Relaxed structures: Pb4SSeTe2

Biaxial strain was applied to Pb4SSeTe2 in the (0001) plane. Positive strain is tensile. The atoms and the rest of the lattice relaxed, so that the only stress is the imposed one.

Pb4SSeTe2 (R3m), +1% biaxial strain in the (0001) plane, relaxed in LDA (Quantum ESPRESSO):
{"group": "R3m", "cell": {"a": 4.396, "c": 42.074}, "sites": [["Pb", "3a", 0, 0, 0.2579], ["Pb", "3a", 0, 0, 0.5007], ["Pb", "3a", 0, 0, 0.7436], ["Pb", "3a", 0, 0, 0.9974], ["S", "3a", 0, 0, 0.6276], ["Se", "3a", 0, 0, 0.3709], ["Te", "3a", 0, 0, 0.1224], ["Te", "3a", 0, 0, 0.8793]]}

Pb4SSeTe2 (R3m), +2% biaxial strain in the (0001) plane, relaxed in LDA (Quantum ESPRESSO):
{"group": "R3m", "cell": {"a": 4.44, "c": 41.587}, "sites": [["Pb", "3a", 0, 0, 0.0026], ["Pb", "3a", 0, 0, 0.2565], ["Pb", "3a", 0, 0, 0.4992], ["Pb", "3a", 0, 0, 0.7419], ["S", "3a", 0, 0, 0.3724], ["Se", "3a", 0, 0, 0.6291], ["Te", "3a", 0, 0, 0.1206], ["Te", "3a", 0, 0, 0.8776]]}

Pb4SSeTe2 (R3m), +3% biaxial strain in the (0001) plane, relaxed in LDA (Quantum ESPRESSO):
{"group": "R3m", "cell": {"a": 4.483, "c": 41.097}, "sites": [["Pb", "3a", 0, 0, 0.0027], ["Pb", "3a", 0, 0, 0.2566], ["Pb", "3a", 0, 0, 0.4992], ["Pb", "3a", 0, 0, 0.7418], ["S", "3a", 0, 0, 0.3723], ["Se", "3a", 0, 0, 0.6292], ["Te", "3a", 0, 0, 0.1205], ["Te", "3a", 0, 0, 0.8777]]}

Pb4SSeTe2 (R3m), +3% biaxial strain in the (0001) plane, other dimensions held, relaxed in LDA (Quantum ESPRESSO):
{"group": "R3m", "cell": {"a": 4.483, "c": 42.551}, "sites": [["Pb", "3a", 0, 0, 0.0025], ["Pb", "3a", 0, 0, 0.2563], ["Pb", "3a", 0, 0, 0.4993], ["Pb", "3a", 0, 0, 0.7423], ["S", "3a", 0, 0, 0.3724], ["Se", "3a", 0, 0, 0.6289], ["Te", "3a", 0, 0, 0.1207], ["Te", "3a", 0, 0, 0.8775]]}
